Relaxed structures: ZnS

One point defect at a time was put into ZnS: S vacancy; Zn-on-S antisite; Zn vacancy. The perfect cell has 32 atoms. Its lattice was held, and the atoms relaxed.

A neutral Zn-on-S antisite in ZnS (F-43m), 32-atom cell, spin-polarized, relaxed in PBEsol (VASP):
{"group": "I-43m", "cell": {"a": 10.718}, "sites": [["S", "6b", 0, 0, 0.5], ["S", "24g", 0.0007, 0.2518, 0.2518], ["Zn", "2a", 0, 0, 0], ["Zn", "8c", 0.1315, 0.1315, 0.8685], ["Zn", "24g", 0.124, 0.124, 0.3749]]}
